Crystal record: MgZr3N (Pm-3m)

The starting structure is a calculated one, made by putting other elements into a structure from the Materials Project or the Crystallography Open Database and relaxing it with the learned potential PET-OMat.

How was it computed?
r2SCAN: meta-GGA DFT (our DFT code), gave the structure
HSE06: hybrid DFT (our DFT code), relaxed for itself
PBEsol: plane-wave DFT (VASP), relaxed for itself
MACE-MPA-0: machine-learned potential, relaxed for itself

Computing times, on virtual CPUs of a shared AMD EPYC server
Method | k-points | One run
r2SCAN (our DFT code) | 8×8×8 | 16 s on 1 CPU
r2SCAN (VASP) | 8×8×8 | not given
PBEsol (VASP) | 8×8×8 | not given
MS2 (GPAW) | 8×8×8 | not given
MS-PBEl (VASP) | 8×8×8 | not given
HSE06 (our DFT code) | 8×8×8 | 30 s on 4 CPUs
MACE-MPA-0 | n/a | under 1 s on 1 CPU
One run is the wall time to compute the 5-atom cell from scratch, at fixed geometry with those k-points, plus any analysis of its bands, orbitals and charges, which differs between methods.

HSE06 tends to make a metal's bands too wide and its moments too large, so a GGA is often nearer to measurement. The density of states is a broadened average over interpolated bands, and can be 20% or more from the value at the Fermi level itself.

Where are the atoms?
The crystal is cubic, Pm-3m (No. 221), with a = 4.519 Å. Its sites are N 1b (1/2, 1/2, 1/2); Mg 1a (0, 0, 0); Zr 3c (0, 1/2, 1/2).

What is known of its stability?
At 0 K, r2SCAN finds no imaginary vibration at the zone centre.

What does the calculation predict?
Formation energy (eV/atom): r2SCAN gives −0.812, HSE06 gives −0.773, PBEsol gives −0.826, MACE-MPA-0 gives −0.747
Volume per atom (Å³): r2SCAN gives 18.45, HSE06 gives 18.22, PBEsol gives 18.00, MACE-MPA-0 gives 18.52
Bulk modulus (GPa): HSE06 gives 138, PBEsol gives 136, MACE-MPA-0 gives 123
Density of states at E_F (states/eV per atom): r2SCAN gives 0.45, HSE06 gives 0.36, PBEsol gives 0.47
Shear modulus (GPa): HSE06 gives 79, PBEsol gives 75, MACE-MPA-0 gives 64
Debye temperature from elasticity (K): HSE06 gives 467, PBEsol gives 456, MACE-MPA-0 gives 424
Highest phonon at Γ (cm⁻¹): r2SCAN gives 518, HSE06 gives 537, PBEsol gives 542, MACE-MPA-0 gives 405

It has no band gap in r2SCAN, and the states at the Fermi level are mainly Zr d. It has none in HSE06 either.